Crystal record: CuIn4AuSn4 (C2)

The starting structure is that of AuSn4 (Aea2), with half of the Au replaced by Cu and half of the Sn replaced by In in one ordered arrangement.

How was it computed?
The geometry is from PBEsol (VASP, 500 eV cutoff) under symmetry constraints. Values from the machine-learned potential PET-OMat-S follow a separate relaxation.

Computing times, on virtual CPUs of a shared server
Method | k-points | One run
PBEsol (VASP) | 6×6×5 | 4 min on 8 CPUs
SCAN (VASP) | 6×6×5 | 4.4 min on 16 CPUs
PET-OMat-S | n/a | under 1 s on 1 CPU
One run is the wall time to compute the 10-atom cell from scratch, at fixed geometry with those k-points, plus any analysis of its bands, orbitals and charges, which differs between methods.

The density of states is a broadened average over interpolated bands, and can be 20% or more from the value at the Fermi level itself. The k-mesh alone can make changes of about 3% in the density of states, so its trend here is hardly resolved. A review of the runs doubts the density of states from PBEsol (VASP) and SCAN (VASP), as the k-mesh, or the interpolation on it, may be too coarse.

What does the calculation predict?
Method | Formation energy (eV/atom) | Volume per atom (Å³) | Bulk modulus (GPa) | Density of states at E_F (states/eV per atom)
PBEsol | −0.074 | 23.63 | n/a | 0.38
PET-OMat-S | −0.064 | 25.08 | 48 | n/a

It has no band gap in PBEsol. With 7×7×6 k-points in place of 6×6×5, PBEsol gives a density of states at E_F of 0.43 states/eV per atom.

What is known of its stability?
At 0 K, PET-OMat-S finds no imaginary vibration in a supercell of 80 atoms.

Where are the atoms?
data_CuIn4AuSn4
_symmetry_space_group_name_H-M 'C2'
_symmetry_Int_Tables_number 5
_cell_length_a 6.462
_cell_length_b 11.655
_cell_length_c 6.276
_cell_angle_alpha 90
_cell_angle_beta 90.24
_cell_angle_gamma 90
loop_
_atom_site_label
_atom_site_fract_x
_atom_site_fract_y
_atom_site_fract_z
Cu1 0 0.0041 0
In1 0.1656 0.1388 0.6839
In2 0.3184 0.1362 0.171
Sn1 0.1776 0.3815 0.1605
Sn2 0.1626 0.8784 0.3262
Au1 0 0.5065 0.5